Relaxed structures: La4AgAl

One point defect at a time was put into La4AgAl: La vacancy (next to 1 Ag, 4 Al and 9 La); Al-on-La antisite (next to 4 Ag, 1 Al and 9 La); Ag-on-La antisite (next to 4 Ag, 1 Al and 9 La). The perfect cell has 24 atoms. Its lattice was held, and the atoms relaxed.

A neutral La vacancy (next to 1 Ag, 4 Al and 9 La) in La4AgAl (P4/mmm), 24-atom cell, relaxed in r2SCAN:
{"group": "I4mm", "cell": {"a": 7.829, "c": 23.751}, "sites": [["Ag", "2a", 0, 0, 0.5104], ["Ag", "2a", 0, 0, 0.9961], ["Ag", "4b", 0, 0.5, 0.0033], ["Al", "8c", 0.191, 0.191, 0.7532], ["La", "2a", 0, 0, 0.253], ["La", "2a", 0, 0, 0.6506], ["La", "2a", 0, 0, 0.8558], ["La", "4b", 0, 0.5, 0.1864], ["La", "4b", 0, 0.5, 0.32], ["La", "8c", 0.2315, 0.2315, 0.0798], ["La", "8c", 0.2316, 0.2316, 0.4268]]}

A neutral La vacancy (next to 1 Ag, 4 Al and 9 La) in La4AgAl (P4/mmm), 24-atom cell, relaxed in PBEsol:
{"group": "I4mm", "cell": {"a": 7.688, "c": 23.017}, "sites": [["Ag", "2a", 0, 0, 0.5104], ["Ag", "2a", 0, 0, 0.996], ["Ag", "4b", 0, 0.5, 0.0033], ["Al", "8c", 0.1943, 0.1943, 0.7531], ["La", "2a", 0, 0, 0.2531], ["La", "2a", 0, 0, 0.6506], ["La", "2a", 0, 0, 0.8557], ["La", "4b", 0, 0.5, 0.1846], ["La", "4b", 0, 0.5, 0.3218], ["La", "8c", 0.231, 0.231, 0.0812], ["La", "8c", 0.2312, 0.2312, 0.4254]]}

A neutral Al-on-La antisite (next to 4 Ag, 1 Al and 9 La) in La4AgAl (P4/mmm), 24-atom cell, relaxed in r2SCAN:
{"group": "I4mm", "cell": {"a": 7.829, "c": 23.751}, "sites": [["Ag", "8c", 0.2254, 0.2254, 0.2585], ["Al", "2a", 0, 0, 0.3221], ["Al", "2a", 0, 0, 0.506], ["Al", "2a", 0, 0, 0.9857], ["Al", "4b", 0, 0.5, 0.4967], ["La", "2a", 0, 0, 0.1781], ["La", "2a", 0, 0, 0.6928], ["La", "2a", 0, 0, 0.8363], ["La", "4b", 0, 0.5, 0.1724], ["La", "4b", 0, 0.5, 0.3175], ["La", "8c", 0.2348, 0.2348, 0.4221], ["La", "8c", 0.2455, 0.2455, 0.0708]]}

A neutral Al-on-La antisite (next to 4 Ag, 1 Al and 9 La) in La4AgAl (P4/mmm), 24-atom cell, relaxed in PBEsol:
{"group": "I4mm", "cell": {"a": 7.688, "c": 23.017}, "sites": [["Ag", "8c", 0.2267, 0.2267, 0.2571], ["Al", "2a", 0, 0, 0.321], ["Al", "2a", 0, 0, 0.5062], ["Al", "2a", 0, 0, 0.9881], ["Al", "4b", 0, 0.5, 0.4969], ["La", "2a", 0, 0, 0.1751], ["La", "2a", 0, 0, 0.6883], ["La", "2a", 0, 0, 0.8338], ["La", "4b", 0, 0.5, 0.1725], ["La", "4b", 0, 0.5, 0.3217], ["La", "8c", 0.2352, 0.2352, 0.4212], ["La", "8c", 0.246, 0.246, 0.0731]]}

A neutral Ag-on-La antisite (next to 4 Ag, 1 Al and 9 La) in La4AgAl (P4/mmm), 24-atom cell, relaxed in r2SCAN:
{"group": "I4mm", "cell": {"a": 7.829, "c": 23.751}, "sites": [["Ag", "2a", 0, 0, 0.3456], ["Ag", "8c", 0.2136, 0.2136, 0.7462], ["Al", "2a", 0, 0, 0.514], ["Al", "2a", 0, 0, 0.9825], ["Al", "4b", 0, 0.5, 0.4994], ["La", "2a", 0, 0, 0.2188], ["La", "2a", 0, 0, 0.6575], ["La", "2a", 0, 0, 0.8391], ["La", "4b", 0, 0.5, 0.1746], ["La", "4b", 0, 0.5, 0.3139], ["La", "8c", 0.233, 0.233, 0.0716], ["La", "8c", 0.238, 0.238, 0.4239]]}

A neutral Ag-on-La antisite (next to 4 Ag, 1 Al and 9 La) in La4AgAl (P4/mmm), 24-atom cell, relaxed in PBEsol:
{"group": "I4mm", "cell": {"a": 7.688, "c": 23.017}, "sites": [["Ag", "2a", 0, 0, 0.3409], ["Ag", "8c", 0.2178, 0.2178, 0.7476], ["Al", "2a", 0, 0, 0.5131], ["Al", "2a", 0, 0, 0.9843], ["Al", "4b", 0, 0.5, 0.4995], ["La", "2a", 0, 0, 0.2119], ["La", "2a", 0, 0, 0.6609], ["La", "2a", 0, 0, 0.8389], ["La", "4b", 0, 0.5, 0.1714], ["La", "4b", 0, 0.5, 0.3164], ["La", "8c", 0.2333, 0.2333, 0.0737], ["La", "8c", 0.2374, 0.2374, 0.4225]]}
